Ag2Sn5 (C2/m)

Ag2Sn5 was built from Cu2In5 (C2/m; itself made from In by substitution) by replacing Cu by Ag, then replacing In by Sn.

Our DFT code relaxed the cell in PBEsol, with our DFT code's soft PAW datasets, plane waves to 420 eV, Gaussian smearing of 0.1 eV. That geometry also served for the hybrid HSE06 (our DFT code) and the hybrid HISS+SOC (our DFT code). A copy was also relaxed with r2SCAN (VASP).

Computing times, on virtual CPUs of a shared AMD EPYC server
Method | k-points | One run
PBEsol (our DFT code) | 13×13×2 | 70 s on 1 CPU
OFR2 (VASP) | 13×13×2 | not given
r2SCAN (VASP) | 13×13×2 | not given
HSE06 (our DFT code) | 11×11×2 | 1.7 min on 6 CPUs
HISS+SOC (our DFT code) | 11×11×2 | 3.2 min on 16 CPUs
One run is the wall time to compute the 7-atom cell from scratch, at fixed geometry with those k-points, plus any analysis of its bands, orbitals and charges, which differs between methods.

A machine-learned potential finds that this structure, once disturbed, distorts and gains at least 16 meV per atom. HSE06 tends to make a metal's bands too wide and its moments too large, so a GGA is often nearer to measurement. HISS+SOC tends to make a metal's bands too wide and its moments too large, so a GGA is often nearer to measurement. HISS is a doubly range-separated hybrid on PBE, with exact exchange only at middle range. The density of states is a broadened average over interpolated bands, and can be 20% or more from the value at the Fermi level itself.

The crystal is monoclinic (C2/m). Its primitive cell in extended XYZ format, in Å:
7
Lattice="2.8673 -1.7005 0.0132 2.8673 1.7005 0.0132 -2.5799 0 16.8875" pbc="T T T"
Ag 3.799 0 2.206
Ag -0.644 0 14.708
Sn 3.319 0 9.884
Sn -0.165 0 7.03
Sn 1.854 0 4.389
Sn 0 0 0
Sn 1.301 0 12.525

At 0 K, PBEsol finds almost no stiffness against one strain. The machine-learned potential PET-OMat-S relaxes the crystal into a higher symmetry, or very nearly so. In PBEsol it is unstable against its elements.

Property | Method and value
Formation energy (eV/atom) | PBEsol gives 0.022, r2SCAN gives 0.188
Volume per atom (Å³) | PBEsol gives 23.54, r2SCAN gives 24.36
Density of states at E_F (states/eV per atom) | PBEsol gives 0.44, HSE06 gives 0.35, HISS+SOC gives 0.34, r2SCAN gives 0.44
Highest phonon at Γ (cm⁻¹) | PBEsol gives 145

It has no band gap in PBEsol. It has none in HSE06 or HISS+SOC either.